Relaxed structures: Nb2CN

In Nb2CN, one N atom in 8 was replaced by B, S or As. All runs used one cell of 32 atoms, in which the atoms and the lattice relaxed.

Nb2CN (Cmc21), relaxed in r2SCAN:
{"group": "Cmc2_1", "cell": {"a": 5.725, "b": 6.004, "c": 5.205}, "sites": [["C", "4a", 0, 0.3749, 0.1645], ["N", "4a", 0, 0.1241, 0.6693], ["Nb", "8b", 0.2488, 0.375, 0.8331]]}

Nb2CN (Cmc21), relaxed in PBEsol:
{"group": "Cmc2_1", "cell": {"a": 5.696, "b": 5.959, "c": 5.164}, "sites": [["C", "4a", 0, 0.3749, 0.1649], ["N", "4a", 0, 0.1242, 0.6689], ["Nb", "8b", 0.2491, 0.375, 0.8331]]}

Nb2CN (Cmc21), relaxed in HSE06:
{"group": "Cmc2_1", "cell": {"a": 5.688, "b": 5.968, "c": 5.173}, "sites": [["C", "4a", 0, 0.375, 0.1645], ["N", "4a", 0, 0.1241, 0.6692], ["Nb", "8b", 0.2489, 0.3749, 0.8331]]}

Nb2CN (Cmc21), relaxed in HSE03:
{"group": "Cmc2_1", "cell": {"a": 5.691, "b": 5.971, "c": 5.177}, "sites": [["C", "4a", 0, 0.375, 0.1646], ["N", "4a", 0, 0.1242, 0.6692], ["Nb", "8b", 0.2489, 0.3749, 0.8331]]}

B substituting for N in Nb2CN (Cmc21), 1 in 8, relaxed in r2SCAN:
32
Lattice="-5.726 -0.0011 -5.2335 5.726 -0.0011 -5.2335 0 -6.0413 5.2323" pbc="T T T"
N -0.004 -0.752 -8.719
Nb -1.44 -0.761 -6.984
Nb 1.44 -0.751 -6.986
C 0.005 -2.253 -6.096
Nb -1.438 -5.282 -4.355
Nb 1.438 -5.32 -4.379
Nb 1.421 -2.23 -4.372
Nb 4.305 -2.23 -4.372
Nb -4.303 -2.284 -4.347
Nb -1.423 -2.284 -4.347
N -2.863 -3.776 -3.502
C -0.003 -3.775 -3.476
B 2.863 -3.795 -3.511
C -2.863 -0.78 -3.487
N 0.004 -0.751 -3.485
C 2.863 -0.733 -3.478
Nb -4.305 -3.776 -1.756
Nb -1.421 -3.776 -1.756
Nb -1.44 -0.75 -1.752
Nb 1.44 -0.76 -1.751
Nb 1.429 -3.77 -1.708
Nb 4.297 -3.77 -1.708
C -2.863 -5.308 -0.881
N -0.001 -5.296 -0.9
C -0.005 -2.252 -0.862
N 2.863 -2.274 -0.861
N -2.863 -2.248 -0.904
C 2.863 -5.289 -0.845
Nb -1.438 -5.319 0.855
Nb 1.438 -5.281 0.878
C 0.003 -3.774 1.757
N 0.001 -5.295 4.334

B substituting for N in Nb2CN (Cmc21), 1 in 8, relaxed in PBEsol:
32
Lattice="-5.702 -0.0012 -5.1899 5.702 -0.0012 -5.1899 0 -5.99 5.1886" pbc="T T T"
N -0.004 -0.746 -8.648
Nb -1.432 -0.758 -6.926
Nb 1.432 -0.741 -6.928
C 0.005 -2.233 -6.047
Nb 1.422 -5.275 -4.345
Nb -1.431 -5.238 -4.319
Nb -4.282 -2.262 -4.312
Nb -1.42 -2.262 -4.312
Nb 1.412 -2.214 -4.338
Nb 4.29 -2.214 -4.338
B 2.851 -3.765 -3.475
N -2.851 -3.744 -3.469
C -2.851 -0.772 -3.458
N 0.004 -0.745 -3.458
C 2.851 -0.728 -3.451
C 0 -3.744 -3.45
Nb -4.283 -3.744 -1.735
Nb -1.419 -3.744 -1.735
Nb 1.42 -3.738 -1.695
Nb 4.282 -3.738 -1.695
Nb 1.432 -0.757 -1.736
Nb -1.432 -0.74 -1.738
C -2.851 -5.261 -0.876
N -0.001 -5.251 -0.89
N 2.851 -2.254 -0.853
N -2.851 -2.231 -0.893
C -0.005 -2.232 -0.857
C 2.851 -5.243 -0.84
Nb -1.422 -5.274 0.845
Nb 1.431 -5.237 0.871
C 0 -3.743 1.74
N 0.001 -5.25 4.3

B substituting for N in Nb2CN (Cmc21), 1 in 8, relaxed in HSE06:
32
Lattice="-5.6885 -0.0016 -5.204 5.6885 -0.0016 -5.204 0 -6.0044 5.2021" pbc="T T T"
N -0.004 -0.749 -8.668
Nb -1.431 -0.755 -6.947
Nb 1.431 -0.752 -6.948
C 0.005 -2.24 -6.059
Nb 1.433 -5.291 -4.353
Nb -1.427 -5.249 -4.334
Nb -4.275 -2.273 -4.322
Nb -1.413 -2.273 -4.322
Nb 1.415 -2.21 -4.347
Nb 4.274 -2.21 -4.347
N -2.844 -3.754 -3.483
C 0.002 -3.752 -3.454
B 2.844 -3.776 -3.498
C -2.844 -0.777 -3.469
N 0.004 -0.747 -3.464
C 2.844 -0.726 -3.457
Nb -4.278 -3.754 -1.754
Nb -1.411 -3.754 -1.754
Nb 1.422 -3.747 -1.692
Nb 4.267 -3.747 -1.692
Nb -1.431 -0.75 -1.744
Nb 1.431 -0.754 -1.743
C -2.844 -5.279 -0.876
N 0 -5.264 -0.894
N 2.844 -2.261 -0.856
N -2.844 -2.233 -0.9
C -0.005 -2.239 -0.855
C 2.844 -5.257 -0.842
Nb -1.433 -5.29 0.851
Nb 1.427 -5.247 0.87
C -0.002 -3.75 1.75
N 0 -5.262 4.31

B substituting for N in Nb2CN (Cmc21), 1 in 8, relaxed in HSE03:
32
Lattice="-5.692 -0.0013 -5.2064 5.692 -0.0013 -5.2064 0 -6.0085 5.2048" pbc="T T T"
N -0.004 -0.749 -8.673
Nb 1.431 -0.75 -6.95
Nb -1.431 -0.756 -6.949
C 0.005 -2.241 -6.063
Nb 1.431 -5.294 -4.356
Nb -1.429 -5.252 -4.334
Nb -4.277 -2.273 -4.324
Nb -1.415 -2.273 -4.324
Nb 1.415 -2.214 -4.35
Nb 4.277 -2.214 -4.35
N -2.846 -3.756 -3.484
C 0 -3.754 -3.457
B 2.846 -3.777 -3.496
C -2.846 -0.777 -3.47
N 0.004 -0.747 -3.466
C 2.846 -0.728 -3.46
Nb -4.28 -3.756 -1.751
Nb -1.412 -3.756 -1.751
Nb 1.422 -3.749 -1.695
Nb 4.27 -3.749 -1.695
Nb 1.431 -0.755 -1.743
Nb -1.431 -0.748 -1.744
C -2.846 -5.281 -0.877
N 0 -5.267 -0.895
N 2.846 -2.262 -0.856
N -2.846 -2.235 -0.9
C -0.005 -2.24 -0.857
C 2.846 -5.26 -0.842
Nb -1.431 -5.293 0.85
Nb 1.429 -5.251 0.872
C 0 -3.753 1.749
N 0 -5.266 4.312

S substituting for N in Nb2CN (Cmc21), 1 in 8, relaxed in r2SCAN:
32
Lattice="-5.7846 0.0001 -5.2475 5.7846 0.0001 -5.2475 0 -6.0516 5.2475" pbc="T T T"
N -0.002 -0.753 -8.751
Nb -1.458 -0.764 -7.006
Nb 1.46 -0.746 -7.01
C 0 -2.25 -6.122
Nb 1.389 -5.378 -4.428
Nb -1.465 -5.287 -4.355
Nb -4.333 -2.28 -4.357
Nb -1.452 -2.28 -4.357
Nb 1.376 -2.187 -4.422
Nb 4.408 -2.187 -4.422
N -2.892 -3.776 -3.501
C -0.021 -3.785 -3.483
S 2.892 -3.781 -3.503
C -2.892 -0.766 -3.489
N 0.002 -0.753 -3.504
C 2.892 -0.747 -3.485
Nb -4.332 -3.78 -1.752
Nb -1.452 -3.78 -1.752
Nb 1.458 -0.764 -1.758
Nb -1.46 -0.746 -1.762
Nb 1.379 -3.783 -1.646
Nb 4.406 -3.783 -1.646
C -2.892 -5.312 -0.875
N -0.002 -5.313 -0.898
C 0 -2.25 -0.875
N 2.892 -2.28 -0.87
N -2.892 -2.245 -0.903
C 2.892 -5.303 -0.849
Nb -1.389 -5.378 0.82
Nb 1.465 -5.287 0.892
C 0.021 -3.785 1.764
N 0.002 -5.313 4.349

S substituting for N in Nb2CN (Cmc21), 1 in 8, relaxed in PBEsol:
32
Lattice="-5.7542 0.0002 -5.2045 5.7542 0.0002 -5.2045 0 -6.0042 5.2047" pbc="T T T"
N -0.002 -0.747 -8.676
Nb 1.45 -0.739 -6.953
Nb -1.448 -0.76 -6.949
C -0.001 -2.231 -6.074
Nb 1.38 -5.333 -4.389
Nb 1.373 -2.173 -4.385
Nb 4.381 -2.173 -4.385
Nb -1.455 -5.246 -4.32
Nb -4.309 -2.261 -4.322
Nb -1.445 -2.261 -4.322
C -0.015 -3.755 -3.456
S 2.877 -3.754 -3.474
N -2.877 -3.746 -3.47
C -2.877 -0.758 -3.463
N 0.002 -0.747 -3.472
C 2.877 -0.743 -3.46
Nb -4.308 -3.75 -1.735
Nb -1.446 -3.75 -1.735
Nb 1.448 -0.76 -1.745
Nb -1.45 -0.739 -1.748
Nb 1.374 -3.753 -1.637
Nb 4.38 -3.753 -1.637
C -2.877 -5.269 -0.869
N -0.001 -5.272 -0.89
N 2.877 -2.262 -0.862
N -2.877 -2.229 -0.892
C 0.001 -2.231 -0.869
C 2.877 -5.26 -0.844
Nb -1.38 -5.333 0.815
Nb 1.455 -5.246 0.885
C 0.015 -3.755 1.748
N 0.001 -5.273 4.315

S substituting for N in Nb2CN (Cmc21), 1 in 8, relaxed in HSE06:
32
Lattice="-5.747 0.0005 -5.216 5.747 0.0005 -5.216 0 -6.015 5.2166" pbc="T T T"
N -0.002 -0.748 -8.697
Nb -1.448 -0.76 -6.964
Nb 1.45 -0.741 -6.969
C -0.001 -2.235 -6.086
Nb 1.379 -5.345 -4.402
Nb 1.368 -2.172 -4.398
Nb 4.379 -2.172 -4.398
Nb -1.454 -5.253 -4.327
Nb -4.305 -2.265 -4.328
Nb -1.442 -2.265 -4.328
N -2.874 -3.752 -3.481
C -0.019 -3.762 -3.463
S 2.874 -3.758 -3.481
C -2.874 -0.757 -3.468
N 0.002 -0.748 -3.481
C 2.874 -0.745 -3.465
Nb -1.45 -0.742 -1.753
Nb -4.304 -3.757 -1.743
Nb -1.443 -3.757 -1.743
Nb 1.448 -0.761 -1.748
Nb 1.371 -3.761 -1.632
Nb 4.376 -3.761 -1.632
C -2.874 -5.276 -0.868
N -0.001 -5.282 -0.892
N 2.874 -2.266 -0.866
N -2.874 -2.232 -0.897
C 0.001 -2.235 -0.87
C 2.874 -5.271 -0.845
Nb -1.379 -5.345 0.814
Nb 1.454 -5.254 0.889
C 0.019 -3.762 1.753
N 0.001 -5.282 4.324

S substituting for N in Nb2CN (Cmc21), 1 in 8, relaxed in HSE03:
32
Lattice="-5.7503 0.0004 -5.219 5.7503 0.0004 -5.219 0 -6.0183 5.2194" pbc="T T T"
N -0.002 -0.748 -8.703
Nb -1.449 -0.761 -6.968
Nb 1.451 -0.741 -6.972
C -0.001 -2.237 -6.09
Nb 1.38 -5.348 -4.404
Nb 1.369 -2.174 -4.4
Nb 4.381 -2.174 -4.4
Nb -1.455 -5.257 -4.33
Nb -4.307 -2.267 -4.332
Nb -1.443 -2.267 -4.332
N -2.875 -3.754 -3.482
C -0.019 -3.764 -3.465
S 2.875 -3.761 -3.483
C -2.875 -0.758 -3.47
N 0.002 -0.749 -3.484
C 2.875 -0.745 -3.467
Nb -1.451 -0.742 -1.753
Nb -4.306 -3.759 -1.743
Nb -1.444 -3.759 -1.743
Nb 1.449 -0.761 -1.749
Nb 1.372 -3.762 -1.635
Nb 4.379 -3.762 -1.635
C -2.875 -5.281 -0.869
N -0.001 -5.284 -0.893
N 2.875 -2.267 -0.866
N -2.875 -2.233 -0.897
C 0.001 -2.237 -0.871
C 2.875 -5.273 -0.845
Nb -1.38 -5.348 0.815
Nb 1.455 -5.257 0.889
C 0.019 -3.764 1.754
N 0.001 -5.285 4.326

As substituting for N in Nb2CN (Cmc21), 1 in 8, relaxed in r2SCAN:
32
Lattice="-5.8006 -0.0004 -5.2743 5.8006 -0.0004 -5.2743 0 -6.0846 5.2738" pbc="T T T"
N -0.002 -0.757 -8.791
Nb 1.468 -0.746 -7.051
Nb -1.466 -0.772 -7.045
C -0.001 -2.258 -6.161
Nb 1.373 -5.441 -4.474
Nb 1.359 -2.161 -4.468
Nb 4.442 -2.161 -4.468
Nb -1.473 -5.312 -4.367
Nb -4.339 -2.3 -4.37
Nb -1.461 -2.3 -4.37
N -2.9 -3.796 -3.517
C -0.035 -3.809 -3.498
As 2.9 -3.799 -3.518
C -2.9 -0.781 -3.512
N 0.002 -0.757 -3.517
C 2.9 -0.743 -3.502
Nb -4.339 -3.8 -1.772
Nb -1.461 -3.8 -1.772
Nb 1.466 -0.772 -1.77
Nb -1.468 -0.746 -1.777
Nb 1.359 -3.808 -1.611
Nb 4.441 -3.808 -1.611
C -2.9 -5.353 -0.891
N -0.004 -5.346 -0.91
C 0.001 -2.258 -0.886
N 2.9 -2.291 -0.854
N -2.9 -2.242 -0.921
C 2.9 -5.342 -0.838
Nb -1.373 -5.441 0.8
Nb 1.473 -5.312 0.907
C 0.035 -3.809 1.777
N 0.004 -5.346 4.364

As substituting for N in Nb2CN (Cmc21), 1 in 8, relaxed in PBEsol:
32
Lattice="-5.7728 -0.0003 -5.2299 5.7728 -0.0003 -5.2299 0 -6.035 5.2296" pbc="T T T"
N -0.002 -0.751 -8.713
Nb -1.456 -0.769 -6.987
Nb 1.458 -0.737 -6.993
C -0.001 -2.236 -6.111
Nb 1.36 -5.394 -4.434
Nb 1.353 -2.148 -4.428
Nb 4.42 -2.148 -4.428
Nb -1.464 -5.27 -4.331
Nb -4.317 -2.28 -4.334
Nb -1.456 -2.28 -4.334
N -2.886 -3.765 -3.484
C -0.026 -3.777 -3.47
As 2.886 -3.772 -3.488
C -2.886 -0.771 -3.486
N 0.002 -0.751 -3.483
C 2.886 -0.741 -3.477
Nb -4.316 -3.769 -1.751
Nb -1.457 -3.769 -1.751
Nb 1.456 -0.769 -1.757
Nb -1.458 -0.737 -1.763
Nb 1.353 -3.776 -1.601
Nb 4.42 -3.776 -1.601
C -2.886 -5.306 -0.885
N -0.004 -5.304 -0.903
N -2.886 -2.226 -0.909
C 0.001 -2.236 -0.881
C 2.886 -5.297 -0.833
N 2.886 -2.271 -0.848
Nb -1.36 -5.394 0.796
Nb 1.464 -5.27 0.899
C 0.026 -3.777 1.76
N 0.004 -5.304 4.327

As substituting for N in Nb2CN (Cmc21), 1 in 8, relaxed in HSE06:
32
Lattice="-5.763 -0.0001 -5.2432 5.763 -0.0001 -5.2432 0 -6.0496 5.2431" pbc="T T T"
N -0.001 -0.753 -8.739
Nb -1.456 -0.77 -7.005
Nb 1.458 -0.739 -7.013
C -0.003 -2.243 -6.125
Nb 1.365 -5.412 -4.452
Nb 1.353 -2.144 -4.45
Nb 4.41 -2.144 -4.45
Nb -1.461 -5.279 -4.336
Nb -4.312 -2.288 -4.338
Nb -1.451 -2.288 -4.338
N -2.882 -3.774 -3.495
C -0.031 -3.788 -3.477
As 2.882 -3.776 -3.493
C -2.882 -0.772 -3.494
N 0.001 -0.753 -3.496
C 2.882 -0.743 -3.484
Nb -4.311 -3.777 -1.764
Nb -1.452 -3.777 -1.764
Nb 1.456 -0.77 -1.761
Nb -1.458 -0.739 -1.77
Nb 1.352 -3.787 -1.591
Nb 4.411 -3.787 -1.591
C -2.882 -5.321 -0.885
N -0.004 -5.316 -0.905
N -2.882 -2.227 -0.915
C 0.003 -2.243 -0.882
C 2.882 -5.312 -0.831
N 2.882 -2.278 -0.849
Nb -1.365 -5.412 0.791
Nb 1.461 -5.279 0.907
C 0.031 -3.788 1.766
N 0.004 -5.316 4.338

As substituting for N in Nb2CN (Cmc21), 1 in 8, relaxed in HSE03:
32
Lattice="-5.7669 -0.0002 -5.246 5.7669 -0.0002 -5.246 0 -6.0524 5.2458" pbc="T T T"
N -0.001 -0.753 -8.744
Nb -1.457 -0.77 -7.008
Nb 1.459 -0.74 -7.015
C -0.002 -2.244 -6.128
Nb 1.365 -5.414 -4.453
Nb 1.353 -2.147 -4.449
Nb 4.414 -2.147 -4.449
Nb -1.463 -5.283 -4.341
Nb -4.314 -2.288 -4.343
Nb -1.452 -2.288 -4.343
N -2.883 -3.776 -3.497
C -0.032 -3.789 -3.479
As 2.883 -3.779 -3.496
C -2.883 -0.773 -3.495
N 0.001 -0.753 -3.498
C 2.883 -0.742 -3.486
Nb -4.314 -3.779 -1.763
Nb -1.453 -3.779 -1.763
Nb 1.457 -0.77 -1.762
Nb -1.459 -0.74 -1.769
Nb 1.352 -3.788 -1.596
Nb 4.415 -3.788 -1.596
C -2.883 -5.324 -0.885
N -0.004 -5.318 -0.905
N -2.883 -2.229 -0.915
C 0.002 -2.244 -0.882
C 2.883 -5.314 -0.833
N 2.883 -2.279 -0.85
Nb -1.365 -5.413 0.793
Nb 1.463 -5.283 0.905
C 0.032 -3.789 1.767
N 0.004 -5.318 4.341
